Relaxed structures from a DFT study of N on O's site in ZnO (P63mc)

They can include metastable forms, forms that only their symmetry keeps from distorting, and reference structures, such as a clean host or a free molecule. Many lattices were held, and may come from another functional.

A supercell with the defect (1 N, 35 O and 36 Zn atoms, charge -1), relaxed in r2SCAN:
72
Lattice="9.7223 0 0 4.8612 8.4198 0 0 0 10.4402" pbc="T T T"
Zn 3.225 1.862 0.01
Zn 6.505 1.863 0.01
Zn 4.864 4.68 0.015
Zn 8.124 4.669 0.01
Zn 11.326 4.668 0.01
Zn 6.484 7.51 0.01
Zn 9.726 7.487 0.003
Zn 12.967 7.509 0.01
Zn 9.726 1.874 0.057
O 3.26 1.861 1.983
O 6.457 1.861 1.983
N 9.72 1.869 1.975
O 4.858 4.676 1.991
O 8.095 4.699 1.983
O 11.344 4.699 1.983
O 6.497 7.468 1.983
O 9.72 7.483 1.982
O 12.942 7.468 1.983
Zn 4.858 0.929 2.616
Zn 1.562 0.965 2.588
Zn 8.154 0.965 2.588
Zn 3.222 3.731 2.593
Zn 6.493 3.731 2.594
Zn 9.719 3.676 2.588
Zn 8.103 6.548 2.615
Zn 11.335 6.549 2.615
Zn 4.858 6.564 2.594
O 1.647 0.924 4.611
O 4.864 0.933 4.6
O 8.08 0.923 4.611
O 3.247 3.746 4.584
O 6.481 3.746 4.585
O 9.725 3.772 4.611
O 4.864 6.546 4.585
O 8.109 6.553 4.6
O 11.341 6.553 4.6
Zn 9.726 1.874 5.145
Zn 3.246 1.877 5.213
Zn 6.484 1.877 5.213
Zn 4.865 4.68 5.215
Zn 8.102 4.68 5.213
Zn 11.35 4.68 5.213
Zn 6.484 7.484 5.213
Zn 9.726 7.487 5.229
Zn 12.969 7.484 5.213
O 9.719 1.869 7.147
O 3.247 1.876 7.196
O 6.47 1.876 7.196
O 4.858 4.676 7.201
O 8.088 4.68 7.196
O 11.35 4.68 7.196
O 6.477 7.471 7.196
O 9.719 7.482 7.212
O 12.962 7.471 7.196
Zn 1.608 0.937 7.795
Zn 4.858 0.937 7.84
Zn 8.107 0.937 7.795
Zn 3.237 3.739 7.841
Zn 6.478 3.739 7.841
Zn 9.719 3.73 7.795
Zn 4.857 6.546 7.841
Zn 8.095 6.544 7.84
Zn 11.342 6.544 7.84
O 1.632 0.933 9.756
O 4.864 0.94 9.815
O 8.096 0.933 9.756
O 3.242 3.744 9.819
O 6.484 3.744 9.819
O 9.724 3.754 9.756
O 8.102 6.55 9.815
O 11.347 6.549 9.815
O 4.863 6.552 9.819

A supercell with the defect (1 N, 95 O and 96 Zn atoms, charge -1), relaxed in r2SCAN:
192
Lattice="12.9631 0 0 6.4815 11.2264 0 0 0 15.6603" pbc="T T T"
Zn 3.217 1.862 0.012
Zn 6.482 1.869 0.005
Zn 9.747 1.862 0.012
Zn 4.854 4.674 0.008
Zn 8.111 4.674 0.008
Zn 11.364 4.662 0.012
Zn 14.563 4.662 0.012
Zn 6.482 7.495 0.008
Zn 9.725 7.487 0.005
Zn 12.964 7.48 0.001
Zn 16.202 7.486 0.005
Zn 8.099 10.318 0.012
Zn 11.339 10.294 0.001
Zn 14.588 10.294 0.001
Zn 17.829 10.318 0.012
Zn 12.964 1.873 0.076
O 3.269 1.861 1.985
O 6.481 1.87 1.984
O 9.692 1.861 1.985
N 12.961 1.87 1.991
O 4.858 4.676 1.988
O 8.104 4.676 1.988
O 11.337 4.706 1.985
O 14.589 4.708 1.985
O 6.481 7.488 1.988
O 9.723 7.485 1.984
O 12.962 7.492 1.982
O 16.202 7.485 1.984
O 8.124 10.272 1.985
O 11.349 10.286 1.982
O 14.575 10.286 1.982
O 17.8 10.27 1.985
Zn 4.864 0.93 2.614
Zn 8.097 0.93 2.614
Zn 1.567 0.966 2.596
Zn 11.393 0.964 2.595
Zn 3.218 3.73 2.598
Zn 6.481 3.74 2.606
Zn 9.743 3.729 2.598
Zn 12.963 3.681 2.596
Zn 4.859 6.55 2.605
Zn 8.103 6.549 2.605
Zn 11.344 6.553 2.613
Zn 14.58 6.554 2.614
Zn 6.48 9.381 2.598
Zn 9.726 9.355 2.613
Zn 12.962 9.355 2.614
Zn 16.197 9.354 2.614
O 1.646 0.922 4.621
O 4.871 0.933 4.599
O 8.093 0.933 4.599
O 11.318 0.921 4.621
O 3.246 3.745 4.59
O 6.482 3.743 4.592
O 9.718 3.745 4.59
O 12.964 3.771 4.62
O 4.862 6.549 4.592
O 8.102 6.549 4.592
O 11.342 6.558 4.599
O 14.586 6.558 4.599
O 9.73 9.349 4.599
O 16.197 9.349 4.599
O 6.482 9.351 4.59
O 12.963 9.355 4.598
Zn 3.246 1.873 5.212
Zn 6.482 1.875 5.222
Zn 9.719 1.873 5.212
Zn 12.964 1.871 5.154
Zn 4.862 4.678 5.213
Zn 8.103 4.678 5.213
Zn 11.34 4.68 5.211
Zn 14.588 4.681 5.212
Zn 6.482 7.485 5.213
Zn 9.72 7.483 5.221
Zn 12.964 7.484 5.222
Zn 16.207 7.483 5.221
Zn 8.104 10.287 5.212
Zn 11.343 10.291 5.222
Zn 14.584 10.291 5.222
Zn 17.824 10.287 5.212
O 3.25 1.874 7.202
O 6.481 1.873 7.206
O 9.713 1.874 7.202
O 12.963 1.871 7.171
O 4.865 4.68 7.199
O 8.097 4.68 7.199
O 11.335 4.683 7.201
O 14.591 4.683 7.202
O 6.481 7.479 7.199
O 9.72 7.483 7.205
O 12.963 7.486 7.206
O 16.206 7.483 7.206
O 8.103 10.28 7.202
O 11.344 10.289 7.206
O 14.581 10.289 7.207
O 17.822 10.28 7.202
Zn 1.617 0.937 7.793
Zn 4.862 0.935 7.829
Zn 8.1 0.935 7.829
Zn 11.346 0.937 7.793
Zn 3.243 3.743 7.822
Zn 6.481 3.743 7.831
Zn 9.719 3.743 7.822
Zn 12.963 3.738 7.794
Zn 4.862 6.547 7.831
Zn 8.1 6.547 7.831
Zn 11.342 6.549 7.828
Zn 14.583 6.549 7.829
Zn 6.481 9.351 7.822
Zn 9.723 9.354 7.829
Zn 12.963 9.355 7.835
Zn 16.203 9.354 7.829
O 1.625 0.933 9.782
O 4.866 0.934 9.81
O 8.099 0.934 9.81
O 11.34 0.933 9.782
O 3.246 3.745 9.804
O 6.482 3.744 9.814
O 9.719 3.745 9.803
O 12.964 3.747 9.783
O 4.863 6.549 9.814
O 8.102 6.549 9.814
O 11.343 6.553 9.81
O 14.584 6.553 9.81
O 6.483 9.351 9.804
O 9.727 9.353 9.81
O 12.964 9.356 9.816
O 16.201 9.353 9.811
Zn 3.239 1.871 10.424
Zn 6.483 1.872 10.445
Zn 9.727 1.871 10.424
Zn 12.964 1.871 10.398
Zn 4.861 4.678 10.447
Zn 8.104 4.678 10.447
Zn 11.345 4.676 10.424
Zn 14.583 4.676 10.424
Zn 6.482 7.486 10.446
Zn 9.723 7.484 10.445
Zn 12.964 7.484 10.444
Zn 16.205 7.485 10.445
Zn 8.102 10.294 10.424
Zn 11.343 10.292 10.444
Zn 14.585 10.292 10.444
Zn 17.827 10.294 10.424
O 3.243 1.874 12.401
O 6.481 1.871 12.424
O 9.719 1.874 12.401
O 12.962 1.871 12.371
O 4.86 4.677 12.426
O 8.102 4.677 12.426
O 11.337 4.678 12.401
O 14.588 4.678 12.401
O 6.481 7.484 12.426
O 9.722 7.484 12.424
O 12.963 7.483 12.423
O 16.203 7.484 12.424
O 8.1 10.286 12.401
O 11.341 10.291 12.423
O 14.584 10.291 12.423
O 17.825 10.285 12.401
Zn 1.612 0.939 13.026
Zn 11.349 0.939 13.026
Zn 12.962 3.733 13.025
Zn 4.854 0.939 13.055
Zn 8.108 0.938 13.055
Zn 3.234 3.738 13.056
Zn 6.481 3.741 13.059
Zn 9.728 3.737 13.055
Zn 4.86 6.548 13.06
Zn 8.102 6.548 13.059
Zn 11.342 6.54 13.055
Zn 14.583 6.54 13.055
Zn 6.48 9.362 13.055
Zn 9.715 9.359 13.055
Zn 12.962 9.354 13.055
Zn 16.209 9.358 13.055
O 1.626 0.934 14.981
O 4.859 0.939 15.031
O 8.105 0.939 15.031
O 11.337 0.933 14.981
O 3.237 3.74 15.032
O 6.482 3.744 15.037
O 9.727 3.74 15.032
O 12.963 3.749 14.98
O 4.863 6.549 15.038
O 8.101 6.549 15.038
O 11.342 6.546 15.031
O 14.585 6.546 15.031
O 6.482 9.361 15.032
O 9.719 9.357 15.031
O 12.963 9.356 15.033
O 16.208 9.357 15.031

A supercell with the defect (1 N, 35 O and 36 Zn atoms, charge -1), relaxed in HSE06 with r2SCAN's correction to the forces for the k-mesh:
72
Lattice="9.7644 0 0 4.8822 8.4562 0 0 0 10.4873" pbc="T T T"
Zn 3.239 1.871 0.008
Zn 6.53 1.871 0.008
Zn 4.884 4.7 0.014
Zn 8.157 4.689 0.008
Zn 11.376 4.689 0.008
Zn 6.512 7.539 0.008
Zn 9.767 7.519 0.003
Zn 13.022 7.539 0.009
Zn 9.767 1.879 0.07
O 3.276 1.871 1.991
O 6.484 1.871 1.991
N 9.763 1.878 1.993
O 4.88 4.696 1.999
O 8.128 4.721 1.991
O 11.396 4.72 1.991
O 6.525 7.497 1.991
O 9.763 7.515 1.992
O 13 7.498 1.991
Zn 4.88 0.934 2.625
Zn 1.57 0.969 2.595
Zn 8.19 0.97 2.597
Zn 3.237 3.748 2.605
Zn 6.521 3.748 2.606
Zn 9.761 3.693 2.596
Zn 4.88 6.592 2.606
Zn 8.138 6.577 2.626
Zn 11.387 6.576 2.625
O 1.653 0.928 4.632
O 4.884 0.937 4.621
O 8.115 0.928 4.633
O 3.26 3.762 4.607
O 6.509 3.762 4.608
O 9.766 3.789 4.634
O 4.884 6.575 4.608
O 8.143 6.581 4.621
O 11.391 6.581 4.621
Zn 3.258 1.883 5.236
Zn 6.512 1.883 5.236
Zn 9.767 1.882 5.167
Zn 4.885 4.7 5.236
Zn 8.138 4.701 5.236
Zn 11.397 4.7 5.236
Zn 6.511 7.518 5.235
Zn 9.768 7.519 5.25
Zn 13.023 7.518 5.236
O 3.261 1.884 7.23
O 6.5 1.884 7.23
O 9.762 1.878 7.183
O 4.88 4.696 7.233
O 8.125 4.7 7.23
O 11.399 4.7 7.23
O 6.506 7.505 7.23
O 9.762 7.515 7.242
O 13.019 7.505 7.23
Zn 1.616 0.942 7.834
Zn 8.143 0.943 7.835
Zn 9.761 3.746 7.836
Zn 4.879 0.941 7.873
Zn 3.252 3.756 7.873
Zn 6.507 3.756 7.873
Zn 4.879 6.575 7.873
Zn 8.131 6.573 7.873
Zn 11.392 6.573 7.873
O 1.639 0.935 9.805
O 8.129 0.935 9.805
O 9.766 3.77 9.806
O 4.884 0.942 9.858
O 3.256 3.76 9.861
O 6.511 3.76 9.861
O 4.884 6.578 9.861
O 8.138 6.578 9.858
O 11.394 6.578 9.858

A supercell with the defect (1 N, 35 O and 36 Zn atoms, charge -1), relaxed in PBEsol with r2SCAN's correction to the forces for the k-mesh:
72
Lattice="9.708 0 0 4.854 8.4074 0 0 0 10.449" pbc="T T T"
Zn 3.221 1.861 0.011
Zn 6.495 1.861 0.012
Zn 4.858 4.674 0.016
Zn 8.112 4.663 0.011
Zn 11.311 4.663 0.011
Zn 6.475 7.499 0.012
Zn 9.712 7.476 0.006
Zn 12.948 7.499 0.012
Zn 9.712 1.873 0.067
O 3.253 1.858 1.983
O 6.448 1.857 1.984
N 9.705 1.865 1.976
O 4.851 4.669 1.991
O 8.085 4.689 1.983
O 11.326 4.69 1.983
O 6.486 7.458 1.984
O 9.704 7.47 1.983
O 12.923 7.457 1.984
Zn 4.85 0.927 2.62
Zn 1.557 0.965 2.589
Zn 8.143 0.963 2.587
Zn 3.218 3.725 2.597
Zn 6.483 3.725 2.598
Zn 9.706 3.667 2.586
Zn 8.089 6.537 2.62
Zn 11.318 6.537 2.62
Zn 4.85 6.553 2.598
O 1.645 0.924 4.608
O 4.857 0.932 4.602
O 8.07 0.923 4.607
O 3.243 3.741 4.587
O 6.472 3.741 4.587
O 9.711 3.765 4.606
O 4.857 6.537 4.587
O 8.097 6.544 4.602
O 11.325 6.543 4.602
Zn 3.241 1.874 5.22
Zn 6.476 1.874 5.219
Zn 9.712 1.871 5.152
Zn 4.858 4.674 5.222
Zn 8.092 4.673 5.219
Zn 11.333 4.673 5.219
Zn 6.474 7.475 5.219
Zn 9.712 7.476 5.235
Zn 12.95 7.474 5.219
O 3.241 1.872 7.201
O 6.461 1.873 7.201
O 9.705 1.866 7.151
O 4.851 4.668 7.206
O 8.077 4.672 7.2
O 11.333 4.672 7.2
O 6.467 7.461 7.201
O 9.705 7.471 7.216
O 12.942 7.461 7.201
Zn 1.605 0.936 7.807
Zn 4.85 0.934 7.848
Zn 8.094 0.936 7.807
Zn 3.232 3.733 7.849
Zn 6.469 3.733 7.849
Zn 9.704 3.724 7.806
Zn 4.85 6.536 7.849
Zn 8.082 6.534 7.848
Zn 11.325 6.534 7.848
O 1.626 0.934 9.767
O 4.857 0.939 9.822
O 8.087 0.933 9.767
O 3.238 3.739 9.825
O 6.475 3.739 9.825
O 9.71 3.747 9.766
O 4.857 6.543 9.825
O 8.09 6.541 9.822
O 11.331 6.541 9.822
